Relaxed structures: SiGe

In SiGe, a fraction x of the Si atoms was replaced by Sn. Every composition used one cell of 8 atoms with 4 of these sites, and the atoms and the lattice relaxed.

SiGe (F-43m), relaxed in rev-vdW-DF2 (VASP):
{"group": "F-43m", "cell": {"a": 5.599}, "sites": [["Ge", "4d", 0.25, 0.25, 0.75], ["Si", "4a", 0, 0, 0]]}

SnSiGe2 (P-4m2), relaxed in rev-vdW-DF2 (VASP):
{"group": "P-4m2", "cell": {"a": 4.152, "c": 5.929}, "sites": [["Ge", "2g", 0, 0.5, 0.7258], ["Si", "1c", 0.5, 0.5, 0.5], ["Sn", "1a", 0, 0, 0]]}

SnGe (F-43m), relaxed in rev-vdW-DF2 (VASP):
{"group": "F-43m", "cell": {"a": 6.195}, "sites": [["Ge", "4d", 0.25, 0.25, 0.75], ["Sn", "4a", 0, 0, 0]]}
